Monoclinic SrCoInF7 from first principles

The starting structure is that of BaCuInF7 (C2/c), with Cu replaced by Co, and Ba replaced by Sr.

Method
VASP relaxed the atoms and the lattice in PBE+U, with PBE PAW potentials (F, Co, Sr_sv, In_d), a 520 eV cutoff, Gaussian smearing of 0.05 eV, U = 3.32 eV on Co d and 4×4×4 k-points along the computed cell's own vectors. r2SCAN was run once at that geometry, with no U, from the same starting spins. The spins are collinear and spin–orbit coupling is left out, so no moment has an orbital part. An atom's moment is the part within a sphere round it, so the atoms' moments needn't add up to the cell's. In a test, such moments on V to Ni lay typically 0.2 to 0.4 μB from measured ordered moments. In a test, a search of spin orders like the one below ended with antiparallel spins for three in four known antiferromagnets, and with parallel ones for seven in eight ferromagnets.

Computing times, on virtual CPUs of a shared Intel Xeon server
Method | k-points | Work | Runs | Total CPU time
PBE+U (VASP) | 4×4×4 | 1 cell of 20 atoms, relaxed | 6 | 28 h
r2SCAN (VASP) | 4×4×4 | 1 cell of 20 atoms, fixed geometry | 1 | 15 h
A total includes any relaxation, mostly from another method's geometry, and further runs for band edges, spin states, other properties or references, whose cells and meshes can differ.

The PBE+U formation energy is against the pure elements, each relaxed by the same method but with no U on Co. It includes the fitted corrections of Wang et al. (2021) that the Materials Project uses: −0.462 eV for each F and −1.638 eV for each Co. In a test on known compounds, such values lay typically 0.05 eV per atom from measured enthalpies, and over 0.18 in one case of ten. It doesn't show whether the crystal is stable against other compounds.

Structure
The crystal is monoclinic (C2/c). Its 20-atom cell in POSCAR format:
SrCoInF7
1.0
4.7806 -4.7637 -0.1014
4.7806 4.7637 -0.1014
-4.618 0 6.1673
F Co Sr In
14 2 2 2
Direct
0.351 0.1155 0.1921
0.1155 0.351 0.6921
0.649 0.8845 0.8079
0.8845 0.649 0.3079
0.878 0.122 0.25
0.122 0.878 0.75
0.5026 0.7182 0.0145
0.4974 0.2818 0.9855
0.7182 0.5026 0.5145
0.7037 0.0096 0.514
0.0096 0.7037 0.014
0.9904 0.2963 0.986
0.2818 0.4974 0.4855
0.2963 0.9904 0.486
0.5 0 0
0 0.5 0.5
0.6066 0.3934 0.75
0.3934 0.6066 0.25
0 0 0.5
0 0 0

Spin moments in μB, in the same order of atoms:
PBE+U: 0.03 −0.03 0.03 −0.03 0.00 0.00 0.04 0.04 −0.04 0.00 0.00 0.00 −0.04 0.00 2.78 −2.78 0.00 0.00 0.00 0.00
r2SCAN: 0.04 −0.04 0.04 −0.04 0.00 0.00 0.05 0.05 −0.05 0.00 0.00 0.00 −0.05 0.00 2.75 −2.75 0.00 0.00 0.00 0.00

Results
Net spin moment of the 20-atom cell: PBE+U gives 0.00 μB, r2SCAN gives 0.00 μB
Formation energy: PBE+U gives −3.071 eV/atom
Volume: PBE+U gives 13.82 Å³ per atom

In PBE+U the state given has antiparallel spins that cancel, and a gap at the computed k-points. Its spins started with sizes of 4 μB on Co. The crystal was first relaxed from a start with parallel spins, and one other pattern of signs was then tried at that geometry. That lay 78 meV per atom of Co below the first state, so it was relaxed in its turn and is the one given. The first had parallel spins, with a net moment of 6.00 μB for this cell. An order that wasn't tried may lie lower. The relaxation kept the symmetry of the atoms and their starting spins. Any distortions of under 0.02 Å were then averaged out.